Relaxed structures: WFe2Al

Films of WFe2Al with (110) faces were cut to different thicknesses. Each has the bulk's composition, and bare surfaces. The in-plane lattice was held at the bulk's, and all atoms relaxed.

The (110) surface of WFe2Al (P4/mmm), 4.0 Å film, spin-polarized, relaxed in r2SCAN:
8
Lattice="5.9578 0 0 0 4.0447 0 0 0 15.0156" pbc="T T F"
Al 2.979 0 6.029
W 0 0 6.483
Fe 1.592 2.022 6.652
Fe 4.365 2.022 6.652
Fe 1.592 0 8.363
Fe 4.365 0 8.363
W 0 2.022 8.532
Al 2.979 2.022 8.987

The (110) surface of WFe2Al (P4/mmm), 4.0 Å film, spin-polarized, relaxed in PBEsol:
8
Lattice="5.9646 0 0 0 4.0272 0 0 0 15.0156" pbc="T T F"
W 0 0 6.42
Al 2.982 0 6.356
Fe 1.383 2.014 6.659
Fe 4.581 2.014 6.659
Fe 1.383 0 8.357
Fe 4.581 0 8.357
W 0 2.014 8.596
Al 2.982 2.014 8.66

The (110) surface of WFe2Al (P4/mmm), 8.1 Å film, relaxed in r2SCAN:
16
Lattice="5.9578 0 0 0 4.0447 0 0 0 19.0469" pbc="T T F"
W 0 0 6.344
Al 2.979 0 6.302
Fe 1.43 2.022 6.587
Fe 4.528 2.022 6.587
W 0 2.022 8.445
Fe 1.435 0 8.487
Fe 4.523 0 8.487
Al 2.979 2.022 8.504
Al 2.979 0 10.543
W 0 0 10.602
Fe 1.435 2.022 10.56
Fe 4.523 2.022 10.56
Fe 1.43 0 12.46
Fe 4.528 0 12.46
W 0 2.022 12.703
Al 2.979 2.022 12.745

The (110) surface of WFe2Al (P4/mmm), 8.1 Å film, relaxed in PBEsol:
16
Lattice="5.9646 0 0 0 4.0272 0 0 0 19.0469" pbc="T T F"
Al 2.982 0 6.298
W 0 0 6.368
Fe 1.434 2.014 6.592
Fe 4.53 2.014 6.592
Fe 1.439 0 8.482
Fe 4.526 0 8.482
W 0 2.014 8.456
Al 2.982 2.014 8.509
Al 2.982 0 10.538
W 0 0 10.591
Fe 1.439 2.014 10.565
Fe 4.526 2.014 10.565
Fe 1.434 0 12.455
Fe 4.53 0 12.455
W 0 2.014 12.679
Al 2.982 2.014 12.749

The (110) surface of WFe2Al (P4/mmm), 12.1 Å film, relaxed in r2SCAN:
24
Lattice="5.9578 0 0 0 4.0447 0 0 0 23.0782" pbc="T T F"
W 0 0 6.325
Al 2.979 0 6.26
Fe 1.427 2.022 6.567
Fe 4.53 2.022 6.567
W 0 2.022 8.425
Fe 1.453 0 8.47
Fe 4.504 0 8.47
Al 2.979 2.022 8.459
W 0 0 10.524
Al 2.979 0 10.507
Fe 1.502 2.022 10.522
Fe 4.455 2.022 10.522
Fe 1.502 0 12.556
Fe 4.455 0 12.556
W 0 2.022 12.554
Al 2.979 2.022 12.572
Al 2.979 0 14.619
Fe 1.453 2.022 14.609
Fe 4.504 2.022 14.609
W 0 0 14.654
Fe 1.427 0 16.512
Fe 4.53 0 16.512
W 0 2.022 16.753
Al 2.979 2.022 16.818

The (110) surface of WFe2Al (P4/mmm), 12.1 Å film, relaxed in PBEsol:
24
Lattice="5.9646 0 0 0 4.0272 0 0 0 23.0782" pbc="T T F"
Al 2.982 0 6.269
W 0 0 6.376
Fe 1.435 2.014 6.585
Fe 4.529 2.014 6.585
Fe 1.469 0 8.474
Fe 4.495 0 8.474
W 0 2.014 8.454
Al 2.982 2.014 8.48
W 0 0 10.523
Al 2.982 0 10.513
Fe 1.507 2.014 10.529
Fe 4.457 2.014 10.529
Fe 1.507 0 12.549
Fe 4.457 0 12.549
W 0 2.014 12.555
Al 2.982 2.014 12.565
W 0 0 14.624
Al 2.982 0 14.598
Fe 1.469 2.014 14.604
Fe 4.495 2.014 14.604
Fe 1.435 0 16.493
Fe 4.529 0 16.493
W 0 2.014 16.703
Al 2.982 2.014 16.809

The (110) surface of WFe2Al (P4/mmm), 16.1 Å film, relaxed in r2SCAN:
32
Lattice="5.9578 0 0 0 4.0447 0 0 0 27.1095" pbc="T T F"
W 0 0 6.347
Al 2.979 0 6.295
Fe 1.426 2.022 6.578
Fe 4.532 2.022 6.578
Fe 1.426 0 8.475
Fe 4.532 0 8.475
W 0 2.022 8.459
Al 2.979 2.022 8.465
Al 2.979 0 10.461
Fe 1.488 2.022 10.496
Fe 4.469 2.022 10.496
W 0 0 10.663
Fe 1.61 0 12.518
Fe 4.348 0 12.518
Al 2.979 2.022 12.509
W 0 2.022 12.653
W 0 0 14.456
Al 2.979 0 14.6
Fe 1.61 2.022 14.592
Fe 4.348 2.022 14.592
W 0 2.022 16.447
Fe 1.488 0 16.613
Fe 4.469 0 16.613
Al 2.979 2.022 16.649
Al 2.979 0 18.645
Fe 1.426 2.022 18.634
Fe 4.532 2.022 18.634
W 0 0 18.65
Fe 1.426 0 20.531
Fe 4.532 0 20.531
W 0 2.022 20.762
Al 2.979 2.022 20.814

The (110) surface of WFe2Al (P4/mmm), 16.1 Å film, relaxed in PBEsol:
32
Lattice="5.9646 0 0 0 4.0272 0 0 0 27.1095" pbc="T T F"
Al 2.982 0 6.31
W 0 0 6.396
Fe 1.429 2.014 6.604
Fe 4.536 2.014 6.604
Fe 1.43 0 8.488
Fe 4.535 0 8.488
W 0 2.014 8.502
Al 2.982 2.014 8.484
Al 2.982 0 10.471
Fe 1.501 2.014 10.51
Fe 4.464 2.014 10.51
W 0 0 10.68
Fe 1.616 0 12.527
Fe 4.349 0 12.527
Al 2.982 2.014 12.513
W 0 2.014 12.652
W 0 0 14.458
Al 2.982 0 14.597
Fe 1.616 2.014 14.583
Fe 4.349 2.014 14.583
W 0 2.014 16.429
Fe 1.501 0 16.6
Fe 4.464 0 16.6
Al 2.982 2.014 16.638
W 0 0 18.607
Al 2.982 0 18.626
Fe 1.43 2.014 18.622
Fe 4.535 2.014 18.622
Fe 1.429 0 20.506
Fe 4.536 0 20.506
W 0 2.014 20.714
Al 2.982 2.014 20.799
